Magnetic moments of PtV2Nb2O9 (Cmc21)

The starting structure is that of PbBi2Nb2O9 (Cmc21), with Bi replaced by V, and Pb replaced by Pt.

VASP relaxed the atoms and the lattice in PBE+U, with PBE PAW potentials (O, V_pv, Nb_pv, Pt), a 520 eV cutoff, Gaussian smearing of 0.05 eV, U = 3.25 eV on V d and 5×4×5 k-points along the computed cell's own vectors. r2SCAN was run once at that geometry, with no U, from the same starting spins. The spins are collinear and spin–orbit coupling is left out, so no moment has an orbital part. An atom's moment is the part within a sphere round it, so the atoms' moments needn't add up to the cell's. In a test, such moments on V to Ni lay typically 0.2 to 0.4 μB from measured ordered moments. In a test, a search of spin orders like the one below ended with antiparallel spins for three in four known antiferromagnets, and with parallel ones for seven in eight ferromagnets.

Computing times, on virtual CPUs of a shared server
Method | k-points | Work | Runs | Total CPU time
PBE+U (VASP) | 5×4×5 | 1 cell of 28 atoms, relaxed | 9 | 14 h
r2SCAN (VASP) | 5×4×5 | 1 cell of 28 atoms, fixed geometry | 1 | 4.6 h
A total includes any relaxation, mostly from another method's geometry, and further runs for band edges, spin states, other properties or references, whose cells and meshes can differ.

A machine-learned potential finds that the relaxed structure, once disturbed, distorts and gains about 100 meV per atom or more. The atoms moved far, or the cell changed much in shape, as it relaxed. So its bonds may not be those of the starting structure. The PBE+U formation energy is against the pure elements, each relaxed by the same method but with no U on V. It includes the fitted corrections of Wang et al. (2021) that the Materials Project uses: −0.687 eV for each O and −1.700 eV for each V. In a test on known compounds, such values lay typically 0.05 eV per atom from measured enthalpies, and over 0.18 in one case of ten. It doesn't show whether the crystal is stable against other compounds.

Property | Method and value
Net spin moment of the 28-atom cell | PBE+U gives 0.00 μB, r2SCAN gives 0.02 μB
Formation energy | PBE+U gives −2.302 eV/atom
Volume | PBE+U gives 11.62 Å³ per atom

In PBE+U the state given has antiparallel spins that cancel, and a gap at the computed k-points. Its spins started with sizes of 3 μB on V. The crystal was first relaxed from a start with parallel spins, and two other patterns of signs were then tried at that geometry. The lower lay 17 meV per atom of V below the first state, so it was relaxed in its turn and is the one given. The first had parallel spins, with a net moment of 8.00 μB for this cell. An order that wasn't tried may lie lower. The relaxation kept the symmetry of the atoms and their starting spins. Any distortions of under 0.02 Å were then averaged out.

The crystal is orthorhombic (Cmc21). Its 28-atom cell in POSCAR format:
PtV2Nb2O9
1.0
0 5.049 0
0 0 5.4262
11.8773 -2.5245 0
O V Nb Pt
18 4 4 2
Direct
0.396 0.8249 0.6812
0.6187 0.5518 0.1122
0.07 0.1211 0.2434
0.604 0.3249 0.3188
0.2329 0.3784 0.4738
0.1268 0.392 0
0.2852 0.3249 0.6812
0.1734 0.6211 0.2434
0.5064 0.5518 0.8878
0.7671 0.8784 0.5262
0.8266 0.1211 0.7566
0.2409 0.8784 0.4738
0.7148 0.8249 0.3188
0.7591 0.3784 0.5262
0.93 0.6211 0.7566
0.3813 0.0518 0.8878
0.8732 0.892 0
0.4936 0.0518 0.1122
0.5006 0.6221 0.4221
0.9215 0.1221 0.4221
0.4994 0.1221 0.5779
0.0785 0.6221 0.5779
0.6615 0.8141 0.8124
0.8491 0.8141 0.1876
0.1509 0.3141 0.8124
0.3385 0.3141 0.1876
0.765 0.2474 0
0.235 0.7474 0

Spin moments in μB, in the same order of atoms:
PBE+U: 0.02 0.00 0.00 −0.02 0.02 0.00 0.02 0.00 0.00 −0.02 0.00 0.02 −0.02 −0.02 0.00 0.00 0.00 0.00 1.88 1.88 −1.88 −1.88 −0.02 0.02 −0.02 0.02 0.00 0.00
r2SCAN: 0.02 −0.01 0.00 −0.02 0.02 0.00 0.02 0.00 0.01 −0.02 0.00 0.02 −0.02 −0.02 0.00 0.01 0.00 −0.01 1.81 1.81 −1.81 −1.81 −0.05 0.05 −0.05 0.05 0.00 0.00